Crystal record: HfTaZr (P3m1)

HfTaZr was built from HfTaNb (P3m1) by replacing Nb by Zr.

Method
Structure relaxed by PBEsol in the program VASP. Also run on that structure: the hybrid HSE06 (VASP). Relaxed separately: the machine-learned potential MACE-MPA-0 and BEEF-vdW (VASP).

Computing times, on virtual CPUs of a shared Intel Xeon server
Method | k-points | One run
PBEsol (VASP) | 10×10×13 | not given
BEEF-vdW (VASP) | 10×10×13 | not given
r2SCAN (GPAW) | 10×10×13 | 2.1 min on 6 CPUs
HSE06 (VASP) | 8×8×10 | not given
RPA@r2SCAN (VASP) | n/a | not given
MACE-MPA-0 | n/a | under 1 s on 1 CPU
One run is the wall time to compute the 3-atom cell from scratch, at fixed geometry with those k-points, plus any analysis of its bands, orbitals and charges, which differs between methods. HSE06 (VASP) takes its exact exchange from every second k-point along each axis. The RPA's time for a cell covers about twenty starts of its program, on the primitive cell and several k-meshes, which count as one run.

The Fermi velocity is from interpolated bands, which at times puts it 10 to 20% too low. HSE06 tends to make a metal's bands too wide and its moments too large, so a GGA is often nearer to measurement. BEEF-vdW is a GGA with nonlocal correlation for dispersion forces, fitted with surface chemistry in mind. The density of states is a broadened average over interpolated bands, and can be 20% or more from the value at the Fermi level itself.

Properties
Property | Method and value
Formation energy (eV/atom) | PBEsol gives 0.122, MACE-MPA-0 gives 0.120, BEEF-vdW gives 0.131
Volume per atom (Å³) | PBEsol gives 20.17, MACE-MPA-0 gives 20.77, BEEF-vdW gives 21.09
Bulk modulus (GPa) | MACE-MPA-0 gives 129
Density of states at E_F (states/eV per atom) | PBEsol gives 1.31, HSE06 gives 0.91, BEEF-vdW gives 1.35
Mean Fermi velocity (10⁵ m/s) | PBEsol gives 2.7, HSE06 gives 3.7, BEEF-vdW gives 2.5

It has no band gap in PBEsol, and the states at the Fermi level are mainly Ta d, Zr d and Hf d. It has none in HSE06 either.

Stability
At 0 K, MACE-MPA-0 finds no imaginary vibration in a supercell of 48 atoms. r2SCAN in the program GPAW relaxes the crystal into a higher symmetry, or very nearly so. In PBEsol it is unstable against its elements. The RPA's numerical error is about 5 meV per atom in a crystal with a clear gap and 15 in one without, or at times three times that, so it doesn't resolve smaller differences. In RPA@r2SCAN (VASP), at the PBEsol geometry and so with some strain energy, this crystal's formation energy from the elements is 0.151 eV/atom.

Structure
Trigonal, P3m1 (No. 156), with a = 4.827 Å, c = 2.998 Å
Zr 1c (2/3, 1/3, 0.608)
Hf 1a (0, 0, 0.021)
Ta 1b (1/3, 2/3, 0.422)